Relaxed structures: Ga2AlN3

Films of Ga2AlN3 with (010) faces were cut to different thicknesses. Each has the bulk's composition, and bare surfaces. The in-plane lattice was held at the bulk's, and all atoms relaxed.

Ga2AlN3 (Immm), relaxed in PBEsol (VASP):
{"group": "Immm", "cell": {"a": 2.947, "b": 4.166, "c": 8.844}, "sites": [["Al", "2a", 0, 0, 0], ["Ga", "4i", 0, 0, 0.3332], ["N", "2d", 0, 0.5, 0], ["N", "4j", 0, 0.5, 0.339]]}

The (010) surface of Ga2AlN3 (Immm), 4.2 Å film, relaxed in PBEsol (VASP):
12
Lattice="8.8445 0 0 0 2.9468 0 0 0 15.0831" pbc="T T F"
N 0 0 6.469
N 3.004 0 6.469
N 5.84 0 6.469
Ga 1.496 1.473 6.529
Ga 7.349 1.473 6.529
Al 4.422 1.473 6.601
Al 0 0 8.482
Ga 2.927 0 8.554
Ga 5.918 0 8.554
N 1.418 1.473 8.614
N 4.422 1.473 8.614
N 7.426 1.473 8.614

The (010) surface of Ga2AlN3 (Immm), 4.2 Å film, relaxed in LDA (CP2K):
12
Lattice="8.7934 0 0 0 2.9287 0 0 0 15.0831" pbc="T T F"
N 0 0 6.483
N 2.991 0 6.486
N 5.802 0 6.486
Ga 1.489 1.464 6.527
Ga 7.305 1.464 6.527
Al 4.397 1.464 6.606
Al 0 0 8.477
Ga 2.908 0 8.556
Ga 5.885 0 8.556
N 1.406 1.464 8.597
N 4.397 1.464 8.6
N 7.388 1.464 8.597

The (010) surface of Ga2AlN3 (Immm), 6.2 Å film, relaxed in PBEsol (VASP):
18
Lattice="8.8445 0 0 0 2.9468 0 0 0 17.1662" pbc="T T F"
N 0 0 6.495
N 2.997 0 6.478
N 5.848 0 6.478
Ga 1.486 1.473 6.513
Ga 7.359 1.473 6.513
Al 4.422 1.473 6.6
Al 0 0 8.583
Ga 2.921 0 8.583
Ga 5.923 0 8.583
N 1.415 1.473 8.583
N 4.422 1.473 8.583
N 7.429 1.473 8.583
Al 4.422 1.473 10.566
N 0 0 10.671
N 2.997 0 10.688
N 5.848 0 10.688
Ga 1.486 1.473 10.653
Ga 7.359 1.473 10.653

The (010) surface of Ga2AlN3 (Immm), 6.2 Å film, relaxed in LDA (CP2K):
18
Lattice="8.7934 0 0 0 2.9287 0 0 0 17.1662" pbc="T T F"
N 0 0 6.517
N 2.982 0 6.498
N 5.811 0 6.498
Ga 1.478 1.464 6.52
Ga 7.315 1.464 6.52
Al 4.397 1.464 6.61
Al 0 0 8.583
Ga 2.904 0 8.583
Ga 5.889 0 8.583
N 1.403 1.464 8.583
N 4.397 1.464 8.583
N 7.39 1.464 8.583
N 0 0 10.649
Ga 1.478 1.464 10.646
Al 4.397 1.464 10.556
Ga 7.315 1.464 10.646
N 2.982 0 10.668
N 5.811 0 10.668

The (010) surface of Ga2AlN3 (Immm), 8.3 Å film, relaxed in PBEsol (VASP):
24
Lattice="8.8445 0 0 0 2.9468 0 0 0 19.2493" pbc="T T F"
N 0 0 6.499
N 2.998 0 6.472
N 5.846 0 6.472
Ga 1.485 1.473 6.518
Ga 7.359 1.473 6.518
Al 4.422 1.473 6.596
Al 0 0 8.582
Ga 2.934 0 8.57
Ga 5.911 0 8.57
N 1.421 1.473 8.588
N 4.422 1.473 8.595
N 7.423 1.473 8.588
N 0 0 10.654
N 3.001 0 10.662
N 5.843 0 10.662
Ga 1.488 1.473 10.68
Al 4.422 1.473 10.668
Ga 7.356 1.473 10.68
Al 0 0 12.653
Ga 2.937 0 12.732
Ga 5.908 0 12.732
N 1.424 1.473 12.778
N 4.422 1.473 12.751
N 7.42 1.473 12.778

The (010) surface of Ga2AlN3 (Immm), 8.3 Å film, relaxed in LDA (CP2K):
24
Lattice="8.7934 0 0 0 2.9287 0 0 0 19.2493" pbc="T T F"
N 0 0 6.527
N 2.984 0 6.498
N 5.809 0 6.498
Ga 1.478 1.464 6.53
Ga 7.315 1.464 6.53
Al 4.397 1.464 6.612
Al 0 0 8.587
Ga 2.917 0 8.577
Ga 5.876 0 8.577
N 1.409 1.464 8.592
N 4.397 1.464 8.6
N 7.384 1.464 8.592
N 0 0 10.649
N 2.988 0 10.658
N 5.806 0 10.658
Ga 1.48 1.464 10.672
Al 4.397 1.464 10.662
Ga 7.314 1.464 10.672
Al 0 0 12.638
Ga 2.918 0 12.719
Ga 5.875 0 12.719
N 4.397 1.464 12.723
N 1.413 1.464 12.752
N 7.381 1.464 12.752
